Relaxed structures: In5P4As

In In5P4As, every In atom was replaced by Al or Ga. Each began in the structure of In5P4As, and the atoms and the lattice relaxed within its symmetry.

In5P4As (Cm), relaxed in AM05 (SIESTA):
{"group": "Cm", "cell": {"a": 13.984, "b": 4.218, "c": 10.328, "beta": 119.52}, "sites": [["As", "2a", 0.0993, 0.5, 0.6492], ["In", "2a", 0.0011, 0, 0.9989], ["In", "2a", 0.0986, 0.5, 0.3929], ["In", "2a", 0.2043, 0, 0.8076], ["In", "2a", 0.3011, 0.5, 0.2016], ["In", "2a", 0.3949, 0, 0.599], ["P", "2a", 0.2017, 0, 0.0542], ["P", "2a", 0.2986, 0.5, 0.4487], ["P", "2a", 0.4015, 0, 0.8518], ["P", "2a", 0.4989, 0.5, 0.2461]]}

Al5P4As (Cm), relaxed in AM05 (SIESTA):
{"group": "Cm", "cell": {"a": 12.982, "b": 3.915, "c": 9.589, "beta": 119.5}, "sites": [["Al", "2a", 0.0011, 0, 0.999], ["Al", "2a", 0.0986, 0.5, 0.3923], ["Al", "2a", 0.2048, 0, 0.8084], ["Al", "2a", 0.301, 0.5, 0.2015], ["Al", "2a", 0.3945, 0, 0.5989], ["As", "2a", 0.0993, 0.5, 0.6493], ["P", "2a", 0.2017, 0, 0.0544], ["P", "2a", 0.2985, 0.5, 0.4485], ["P", "2a", 0.4017, 0, 0.8519], ["P", "2a", 0.4988, 0.5, 0.2459]]}

Ga5P4As (Cm), relaxed in r2SCAN (VASP):
{"group": "Cm", "cell": {"a": 12.88, "b": 3.885, "c": 9.514, "beta": 119.5}, "sites": [["As", "2a", 0.0996, 0.5, 0.6496], ["Ga", "2a", 0.001, 0, 0.9987], ["Ga", "2a", 0.0986, 0.5, 0.3921], ["Ga", "2a", 0.2047, 0, 0.8085], ["Ga", "2a", 0.3011, 0.5, 0.2018], ["Ga", "2a", 0.3945, 0, 0.5989], ["P", "2a", 0.2017, 0, 0.0543], ["P", "2a", 0.2985, 0.5, 0.4487], ["P", "2a", 0.4014, 0, 0.8516], ["P", "2a", 0.4988, 0.5, 0.2459]]}

Ga5P4As (Cm), relaxed in AM05 (SIESTA):
{"group": "Cm", "cell": {"a": 12.943, "b": 3.904, "c": 9.56, "beta": 119.51}, "sites": [["As", "2a", 0.0994, 0.5, 0.6495], ["Ga", "2a", 0.0011, 0, 0.9987], ["Ga", "2a", 0.0986, 0.5, 0.3919], ["Ga", "2a", 0.205, 0, 0.8088], ["Ga", "2a", 0.3012, 0.5, 0.2017], ["Ga", "2a", 0.3942, 0, 0.5989], ["P", "2a", 0.2017, 0, 0.0544], ["P", "2a", 0.2985, 0.5, 0.4486], ["P", "2a", 0.4015, 0, 0.8518], ["P", "2a", 0.4988, 0.5, 0.2457]]}
